Magnetic moments of MgNiGe (Pnma)

The starting structure is Materials Project mp-1102387.

VASP relaxed the atoms and the lattice in PBE, with PBE PAW potentials (Mg, Ni_pv, Ge_d), a 520 eV cutoff, Gaussian smearing of 0.1 eV and 4×7×4 k-points along the computed cell's own vectors. The spins are collinear and spin–orbit coupling is left out, so no moment has an orbital part. An atom's moment is the part within a sphere round it, so the atoms' moments needn't add up to the cell's.

Computing times, on virtual CPUs of a shared Intel Xeon server
Method | k-points | Work | Runs | Total CPU time
PBE (VASP) | 4×7×4 | 1 cell of 12 atoms, relaxed | 5 | 2.6 h
A total includes any relaxation, mostly from another method's geometry, and further runs for band edges, spin states, other properties or references, whose cells and meshes can differ.

The PBE formation energy is against the pure elements, each relaxed by the same method, and has no fitted corrections. In a test on known compounds, such values lay typically 0.05 eV per atom from measured enthalpies, and over 0.18 in one case of ten. It doesn't show whether the crystal is stable against other compounds.

The crystal is orthorhombic, Pnma (No. 62), with a = 6.467 Å, b = 4.085 Å, c = 6.951 Å. These and the sites are of the conventional cell, and the computed one has 12 atoms.

Element | Site | Position | Spin moment in PBE (μB)
Mg | 4c | 0.0023, 1/4, 0.3115 | 0.00
Ni | 4c | 0.1568, 3/4, 0.0561 | 0.00
Ge | 4c | 0.2101, 1/4, 0.8828 | 0.00

Net spin moment of the 12-atom cell: PBE gives 0.00 μB
Formation energy: PBE gives −0.370 eV/atom
Volume: PBE gives 15.30 Å³ per atom

In PBE the state given has no atom with a moment of 0.1 μB or more, and no gap or one of under 0.1 eV. Its spins started with sizes of 1.5 μB on Ni. The crystal was first relaxed from a start with parallel spins, and two other patterns of signs were then tried at that geometry. Both ended with much the same moments as the first. An order that wasn't tried may lie lower. The relaxation kept the symmetry of the atoms and their starting spins. Any distortions of under 0.02 Å were then averaged out.

The measured lattice constant b is 4.0716 Å at 300 K (Hlukhyy et al., 2012; one of 2 reports), while PBE gives 4.085 Å. The measured lattice constant a is 6.4742 Å at 300 K (Hlukhyy et al., 2012; one of 2 reports), while PBE gives 6.467 Å. The measured lattice constant c is 6.9426 Å at 300 K (Hlukhyy et al., 2012; one of 2 reports), while PBE gives 6.951 Å.